Relaxed structures: Ni4GeSi

In Ni4GeSi, every Si atom was replaced by Sn or Pt. Each began in the structure of Ni4GeSi, and the atoms and the lattice relaxed within its symmetry.

Ni4GeSn (P-6m2), unstable to distortion according to a learned potential, relaxed in PBEsol (VASP):
{"group": "P-6m2", "cell": {"a": 4.115, "c": 5.113}, "sites": [["Ge", "1d", "1/3", "2/3", 0.5], ["Ni", "1b", 0, 0, 0.5], ["Ni", "1c", "1/3", "2/3", 0], ["Ni", "2i", "2/3", "1/3", 0.2568], ["Sn", "1a", 0, 0, 0]]}

Ni4GePt (P-6m2), held on the lattice of Ni4GeSi, relaxed in r2SCAN (VASP):
{"group": "P-6m2", "cell": {"a": 3.926, "c": 4.986}, "sites": [["Ge", "1d", "1/3", "2/3", 0.5], ["Ni", "1b", 0, 0, 0.5], ["Ni", "1c", "1/3", "2/3", 0], ["Ni", "2i", "2/3", "1/3", 0.255], ["Pt", "1a", 0, 0, 0]]}

Ni4GePt (P-6m2), held on the lattice of Ni4GeSi, relaxed in PBEsol (VASP):
{"group": "P-6m2", "cell": {"a": 3.923, "c": 4.968}, "sites": [["Ge", "1d", "1/3", "2/3", 0.5], ["Ni", "1b", 0, 0, 0.5], ["Ni", "1c", "1/3", "2/3", 0], ["Ni", "2i", "2/3", "1/3", 0.2539], ["Pt", "1a", 0, 0, 0]]}
